Relaxed structures: Sr2CoPtO6

Films of Sr2CoPtO6 with (100) faces were cut to different thicknesses. Each has the bulk's composition, and bare surfaces. The in-plane lattice was held at the bulk's, and all atoms relaxed.

Sr2CoPtO6 (I4/m), spin-polarized, relaxed in r2SCAN (doubtful):
{"group": "I4/m", "cell": {"a": 5.459, "c": 8.049}, "sites": [["Co", "2a", 0, 0, 0], ["O", "4e", 0, 0, 0.2533], ["O", "8h", 0.2037, 0.7104, 0], ["Pt", "2b", 0, 0, 0.5], ["Sr", "4d", 0, 0.5, 0.25]]}

The (100) surface of Sr2CoPtO6 (I4/m), 5.2 Å film, spin-polarized, relaxed in PBEsol:
20
Lattice="8.4983 0 0 0 5.2463 0 0 0 17.6892" pbc="T T F"
O 4.249 4.106 6.432
O 0 1.147 6.546
O 4.249 1.218 7.082
Sr 2.091 0.066 7.336
Sr 6.407 0.066 7.336
Co 4.249 2.834 7.483
Pt 0 2.686 7.601
O 1.94 2.644 7.874
O 6.558 2.644 7.874
O 0 4.389 8.544
O 4.249 3.48 9.146
O 2.309 5.225 9.815
O 6.189 5.225 9.815
Pt 4.249 5.183 10.089
Co 0 5.035 10.206
Sr 2.158 2.557 10.354
Sr 6.341 2.557 10.354
O 0 1.405 10.607
O 4.249 1.476 11.143
O 0 3.764 11.257

The (100) surface of Sr2CoPtO6 (I4/m), 5.2 Å film, spin-polarized, relaxed in r2SCAN (doubtful):
20
Lattice="8.0482 0 0 0 5.4592 0 0 0 17.6892" pbc="T T F"
O 0 1.218 6.496
O 4.024 4.211 6.504
O 4.024 1.341 6.833
Sr 2.023 0.044 7.264
Sr 6.025 0.044 7.264
Co 4.024 2.876 7.519
Pt 0 2.762 7.562
O 1.902 2.678 7.868
O 6.146 2.678 7.868
O 0 4.501 8.482
O 4.024 3.687 9.208
O 2.122 0.052 9.822
O 5.926 0.052 9.822
Pt 4.024 5.427 10.127
Co 0 5.313 10.171
Sr 2.001 2.685 10.425
Sr 6.047 2.685 10.425
O 0 1.388 10.856
O 4.024 1.512 11.194
O 0 3.978 11.185

The (100) surface of Sr2CoPtO6 (I4/m), 7.9 Å film, spin-polarized, relaxed in PBEsol:
30
Lattice="8.4983 0 0 0 5.2463 0 0 0 20.3105" pbc="T T F"
O 0 1.009 6.398
O 4.249 3.928 6.561
Sr 2.084 5.191 7.443
Sr 6.414 5.191 7.443
Pt 0 2.495 7.546
O 2.05 2.554 7.618
O 6.448 2.554 7.618
Co 4.249 2.678 7.662
O 4.249 0.978 8.341
O 0 4.288 8.493
O 4.249 3.531 9.246
O 0 1.576 9.329
Co 0 0 10.155
O 2.197 0 10.155
Pt 4.249 0 10.155
O 6.301 0 10.155
Sr 2.089 2.623 10.155
Sr 6.409 2.623 10.155
O 0 3.671 10.982
O 4.249 1.715 11.064
O 0 0.958 11.818
O 4.249 4.269 11.97
Co 4.249 2.568 12.648
O 2.05 2.692 12.692
O 6.448 2.692 12.692
Pt 0 2.751 12.765
Sr 2.084 0.055 12.867
Sr 6.414 0.055 12.867
O 4.249 1.318 13.749
O 0 4.237 13.912

The (100) surface of Sr2CoPtO6 (I4/m), 7.9 Å film, spin-polarized, relaxed in r2SCAN (doubtful):
30
Lattice="8.0482 0 0 0 5.4592 0 0 0 20.3105" pbc="T T F"
O 0 1.001 6.347
O 4.024 4.083 6.408
Pt 0 2.543 7.427
Sr 2.012 5.358 7.418
Sr 6.036 5.358 7.418
O 1.991 2.582 7.507
O 6.057 2.582 7.507
Co 4.024 2.798 7.532
O 4.024 1.044 8.395
O 0 4.271 8.468
O 0 1.559 9.182
O 4.024 3.775 9.156
Co 0 0 10.155
O 2.03 0 10.155
Pt 4.024 0 10.155
O 6.018 0 10.155
Sr 1.991 2.73 10.155
Sr 6.058 2.73 10.155
O 0 3.901 11.128
O 4.024 1.684 11.154
O 0 1.188 11.843
O 4.024 4.415 11.915
Co 4.024 2.661 12.779
O 1.991 2.877 12.803
O 6.057 2.877 12.803
Sr 2.012 0.101 12.892
Sr 6.036 0.101 12.892
Pt 0 2.917 12.884
O 4.024 1.376 13.902
O 0 4.458 13.963

The (100) surface of Sr2CoPtO6 (I4/m), 10.5 Å film, spin-polarized, relaxed in PBEsol:
40
Lattice="8.4983 0 0 0 5.2463 0 0 0 22.9317" pbc="T T F"
O 0 0.991 6.445
O 4.249 3.879 6.492
Sr 2.094 5.162 7.448
Sr 6.404 5.162 7.448
Pt 0 2.455 7.62
Co 4.249 2.665 7.628
O 2.041 2.549 7.664
O 6.457 2.549 7.664
O 4.249 0.972 8.299
O 0 4.273 8.536
O 4.249 3.549 9.185
O 0 1.564 9.405
O 2.201 0 10.065
Pt 4.249 0.022 10.107
O 6.297 0 10.065
Co 0 5.208 10.145
Sr 2.122 2.626 10.197
Sr 6.376 2.626 10.197
O 4.249 1.725 11.127
O 0 3.628 11.114
O 0 0.898 11.805
O 4.249 4.241 11.818
Sr 2.127 5.244 12.735
Sr 6.371 5.244 12.735
Pt 0 2.601 12.824
Co 4.249 2.661 12.787
O 2.048 2.623 12.867
O 6.45 2.623 12.867
O 4.249 1.06 13.527
O 0 4.32 13.746
O 4.249 3.597 14.396
O 0 1.651 14.633
O 2.208 0.075 15.268
O 6.29 0.075 15.268
Pt 4.249 0.168 15.311
Co 0 5.204 15.303
Sr 2.155 2.707 15.484
Sr 6.344 2.707 15.484
O 0 3.991 16.439
O 4.249 1.632 16.486

The (100) surface of Sr2CoPtO6 (I4/m), 10.5 Å film, spin-polarized, relaxed in r2SCAN (doubtful):
40
Lattice="8.0482 0 0 0 5.4592 0 0 0 22.9317" pbc="T T F"
O 0 0.978 6.265
O 4.024 3.944 6.333
Pt 0 2.483 7.393
Sr 1.988 5.288 7.359
Sr 6.06 5.288 7.359
O 1.984 2.56 7.506
O 6.065 2.56 7.506
Co 4.024 2.72 7.471
O 4.024 1.029 8.238
O 0 4.26 8.435
O 4.024 3.744 9.037
O 0 1.608 9.17
Pt 4.024 0.004 10.041
O 1.997 5.428 10.026
O 6.051 5.428 10.026
Co 0 5.42 10.084
Sr 2 2.728 10.159
Sr 6.048 2.728 10.159
O 4.024 1.648 11.165
O 0 3.817 11.237
O 4.024 4.371 11.694
O 0 1.081 11.767
Sr 2.024 0.002 12.772
Sr 6.025 0.002 12.772
Co 4.024 2.769 12.848
Pt 0 2.726 12.891
O 2.027 2.761 12.906
O 6.021 2.761 12.906
O 4.024 1.122 13.761
O 0 4.445 13.894
O 4.024 3.929 14.497
O 0 1.701 14.693
O 2.04 0.17 15.425
O 6.008 0.17 15.425
Co 0 0.009 15.461
Pt 4.024 0.246 15.539
Sr 2.036 2.9 15.572
Sr 6.012 2.9 15.572
O 0 4.245 16.598
O 4.024 1.752 16.667
